Relaxed structures: Ag3As2O8

One point defect at a time was put into Ag3As2O8: Ag vacancy (4-fold site); Ag vacancy (5-fold site); Li interstitial. The perfect cell has 26 atoms. Its lattice was held, and the atoms relaxed.

Ag3As2O8 (P-1), relaxed in r2SCAN:
{"group": "P-1", "cell": {"a": 4.998, "b": 5.949, "c": 6.82, "alpha": 73.84, "beta": 83.55, "gamma": 69.74}, "sites": [["Ag", "1a", 0, 0, 0], ["Ag", "2i", 0.2802, 0.2492, 0.3185], ["As", "2i", 0.381, 0.3286, 0.7797], ["O", "2i", 0.2059, 0.6223, 0.6672], ["O", "2i", 0.2345, 0.2162, 0.0147], ["O", "2i", 0.2873, 0.6821, 0.1686], ["O", "2i", 0.3767, 0.1313, 0.6418]]}

Ag3As2O8 (P-1), relaxed in PBEsol:
{"group": "P-1", "cell": {"a": 5.049, "b": 5.947, "c": 6.78, "alpha": 73.09, "beta": 83.66, "gamma": 69.13}, "sites": [["Ag", "1a", 0, 0, 0], ["Ag", "2i", 0.277, 0.2473, 0.3175], ["As", "2i", 0.3794, 0.3279, 0.7787], ["O", "2i", 0.1951, 0.6236, 0.659], ["O", "2i", 0.2313, 0.214, 0.0169], ["O", "2i", 0.2933, 0.677, 0.1674], ["O", "2i", 0.3797, 0.1266, 0.6401]]}

A neutral Ag vacancy (4-fold site) in Ag3As2O8 (P-1), 26-atom cell, relaxed in r2SCAN:
{"group": "P-1", "cell": {"a": 6.307, "b": 7.701, "c": 8.897, "alpha": 65.19, "beta": 82.6, "gamma": 68.72}, "sites": [["Ag", "1h", 0.5, 0.5, 0.5], ["Ag", "2i", 0.1257, 0.0637, 0.6099], ["Ag", "2i", 0.355, 0.4178, 0.9061], ["As", "2i", 0.1251, 0.5841, 0.2256], ["As", "2i", 0.3733, 0.9702, 0.2619], ["O", "2i", 0.0116, 0.1739, 0.7907], ["O", "2i", 0.0365, 0.5456, 0.7777], ["O", "2i", 0.1973, 0.9203, 0.4367], ["O", "2i", 0.2455, 0.1256, 0.0822], ["O", "2i", 0.2733, 0.4328, 0.4115], ["O", "2i", 0.3092, 0.5922, 0.0606], ["O", "2i", 0.4537, 0.9397, 0.6873], ["O", "2i", 0.4922, 0.2787, 0.7253]]}

A neutral Ag vacancy (4-fold site) in Ag3As2O8 (P-1), 26-atom cell, relaxed in PBEsol:
{"group": "P-1", "cell": {"a": 6.282, "b": 7.608, "c": 8.889, "alpha": 66.17, "beta": 82.95, "gamma": 69.51}, "sites": [["Ag", "1h", 0.5, 0.5, 0.5], ["Ag", "2i", 0.1257, 0.0616, 0.6109], ["Ag", "2i", 0.3551, 0.4168, 0.9062], ["As", "2i", 0.1258, 0.5853, 0.2248], ["As", "2i", 0.3749, 0.9695, 0.2613], ["O", "2i", 0.01, 0.1693, 0.7926], ["O", "2i", 0.0383, 0.5449, 0.784], ["O", "2i", 0.1965, 0.919, 0.4374], ["O", "2i", 0.2507, 0.1233, 0.0813], ["O", "2i", 0.269, 0.4334, 0.4115], ["O", "2i", 0.3121, 0.5932, 0.0588], ["O", "2i", 0.4515, 0.9375, 0.6853], ["O", "2i", 0.4888, 0.2835, 0.7246]]}

A neutral Ag vacancy (5-fold site) in Ag3As2O8 (P-1), 26-atom cell, relaxed in r2SCAN:
25
Lattice="-2.9631 5.5649 -0.1765 -1.1811 -3.5845 6.7133 5.8514 2.0201 6.3901" pbc="T T T"
O -2.048 4.397 1.008
O -0.434 2.622 1.933
O -2.302 1.908 4.219
Ag 0.912 5.748 4.164
O 0.745 -0.929 4.29
O 2.627 1.83 4.251
Ag -1.128 0.114 4.441
As 3.165 3.285 4.937
As -1.795 3.333 5.071
O -0.115 3.412 5.339
O 4.313 0.844 6.34
O -0.752 0.773 6.477
Ag 0.847 2.051 6.55
O 2.452 3.302 6.527
Ag -1.19 -3.413 6.759
O 0.41 -2.237 6.773
O 1.855 0.606 7.561
As 3.51 0.612 7.909
As -1.547 0.577 8.041
Ag 3.107 4.164 8.458
O 0.973 4.748 8.467
O 4.077 1.976 8.759
O -0.691 1.778 8.869
O 1.494 1.033 10.762
O 3.665 -0.113 11.888

A neutral Ag vacancy (5-fold site) in Ag3As2O8 (P-1), 26-atom cell, relaxed in PBEsol:
25
Lattice="-2.973 5.5324 -0.1276 -1.2272 -3.5298 6.6266 5.8954 2.0752 6.3211" pbc="T T T"
O -2.066 4.365 1.007
O -0.487 2.598 1.952
O 0.68 -0.92 4.215
O 2.651 1.848 4.171
O -2.337 1.889 4.228
Ag 0.927 5.763 4.156
Ag -1.146 0.147 4.392
As 3.164 3.303 4.91
As -1.828 3.329 5.082
O -0.139 3.448 5.344
O 4.341 0.93 6.234
O -0.75 0.79 6.402
Ag 0.853 2.075 6.518
O 2.46 3.314 6.509
Ag -1.254 -3.338 6.656
O 0.363 -2.184 6.734
O 1.885 0.624 7.496
As 3.552 0.673 7.828
As -1.591 0.623 7.955
Ag 3.192 4.388 8.376
O 1.058 4.76 8.41
O 4.136 2.046 8.67
O -0.716 1.814 8.789
O 1.413 1.096 10.629
O 3.626 0.028 11.758

A neutral Li interstitial in Ag3As2O8 (P-1), 26-atom cell, relaxed in r2SCAN:
27
Lattice="-2.9631 5.5649 -0.1765 -1.1811 -3.5845 6.7133 5.8514 2.0201 6.3901" pbc="T T T"
O -2.008 4.064 1.072
O 0.069 2.814 2.128
O 2.571 2.07 4.051
O -2.444 2.112 4.184
Ag 0.513 5.479 4.324
O 0.903 -0.679 4.533
Ag -1.385 -0.074 4.538
As 3.16 3.431 4.878
As -1.803 3.405 5.072
O -0.111 3.37 5.336
O 1.205 6.213 6.229
O -0.792 0.785 6.474
Ag 0.87 1.988 6.488
Ag 5.788 1.968 6.472
O 2.528 3.21 6.47
O 0.387 -2.327 6.793
O 1.74 0.548 7.681
As 3.428 0.497 7.95
As -1.501 0.647 8.035
Ag 3.703 3.959 8.193
O 0.788 4.621 8.524
Ag 0.979 -1.565 8.686
O 4.028 1.842 8.794
O -0.997 2.014 8.886
Li 1.526 4.145 10.135
O 1.626 1.316 10.9
O 3.687 -0.296 11.729

A neutral Li interstitial in Ag3As2O8 (P-1), 26-atom cell, relaxed in PBEsol:
27
Lattice="-2.973 5.5324 -0.1276 -1.2272 -3.5298 6.6266 5.8954 2.0752 6.3211" pbc="T T T"
O -2.004 3.998 1.061
O 0.088 2.779 2.131
O 2.611 2.087 4.007
O -2.447 2.088 4.148
Ag 0.516 5.514 4.342
O 0.817 -0.643 4.44
Ag -1.415 -0.037 4.528
As 3.188 3.474 4.838
As -1.839 3.415 5.041
O -0.133 3.449 5.308
O 1.22 6.261 6.201
O -0.797 0.857 6.402
Ag 5.825 2.03 6.416
Ag 0.863 2.066 6.447
O 2.548 3.258 6.443
O 0.353 -2.297 6.724
O 1.727 0.607 7.607
As 3.427 0.555 7.873
As -1.538 0.688 7.962
Ag 3.82 3.975 8.086
O 0.759 4.624 8.475
Ag 0.969 -1.481 8.569
O 4.053 1.899 8.741
O -1.066 2.058 8.852
Li 1.548 4.175 10.069
O 1.562 1.407 10.759
O 3.687 -0.168 11.594
